Relaxed structures: TiNi3

The crystal structure of TiNi3 was changed from I4/mmm to P21/m, R-3m or P63/mmc. The composition was held, and the atoms and the lattice relaxed within each structure's symmetry.

TiNi3 (P21/m), relaxed in PBEsol (VASP):
{"group": "P2_1/m", "cell": {"a": 4.411, "b": 5.026, "c": 8.309, "beta": 100.59}, "sites": [["Ni", "2e", 0.1416, 0.75, 0.3766], ["Ni", "2e", 0.2933, 0.75, 0.8729], ["Ni", "4f", 0.2055, 0.0008, 0.1238], ["Ni", "4f", 0.3825, 0.5036, 0.6261], ["Ti", "2e", 0.1154, 0.25, 0.3782], ["Ti", "2e", 0.291, 0.25, 0.8717]]}

TiNi3 (R-3m), relaxed in PBEsol (VASP):
{"group": "R-3m", "cell": {"a": 5.029, "c": 18.483}, "sites": [["Ni", "9e", 0, 0.5, 0], ["Ni", "18h", 0.0106, 0.5053, 0.2228], ["Ti", "3a", 0, 0, 0], ["Ti", "6c", 0, 0, 0.2191]]}

TiNi3 (P63/mmc), relaxed in r2SCAN (VASP):
{"group": "P6_3/mmc", "cell": {"a": 5.056, "c": 4.126}, "sites": [["Ni", "6h", 0.1616, 0.3233, 0.75], ["Ti", "2c", "1/3", "2/3", 0.25]]}
